MoReC2Se2 (P2/m)

MoReC2Se2 was built from MoCrC2Se2 (P2/m; itself made from CrSb2 by substitution) by replacing Cr by Re.

LDA: plane-wave DFT (GPAW), gave the structure
SevenNet-0: machine-learned potential, relaxed for itself

Computing times, on virtual CPUs of a shared server
Method | k-points | One run
LDA (GPAW) | 8×12×7 | 2.4 min on 6 CPUs
r2SCAN (VASP) | 8×12×7 | not given
SevenNet-0 | n/a | under 1 s on 1 CPU
One run is the wall time to compute the 6-atom cell from scratch, at fixed geometry with those k-points, plus any analysis of its bands, orbitals and charges, which differs between methods.

A machine-learned potential finds that this structure, once disturbed, distorts and gains at least 118 meV per atom. The density of states is a broadened average over interpolated bands, and can be 20% or more from the value at the Fermi level itself. The formation energy's elemental references include diamond-cubic C.

The crystal is monoclinic (P2/m). Its primitive cell in extended XYZ format, in Å:
6
Lattice="5.1115 0 -0.6508 0 3.0584 0 -0.7675 0 5.8105" pbc="T T T"
C 3.189 0 3.556
C 1.154 0 1.603
Re 0 0 0
Se 3.56 1.529 0.521
Se 0.784 1.529 4.638
Mo 2.172 1.529 2.58

At 0 K, SevenNet-0 finds it unstable, with imaginary vibration at the zone centre (down to 197i cm⁻¹). In LDA it is unstable against its elements.

Property | Method and value
Formation energy (eV/atom) | LDA gives 0.632, SevenNet-0 gives 0.623
Volume per atom (Å³) | LDA gives 14.88, SevenNet-0 gives 16.34
Bulk modulus (GPa) | SevenNet-0 gives 153
Density of states at E_F (states/eV per atom) | LDA gives 0.38

It has no band gap in LDA.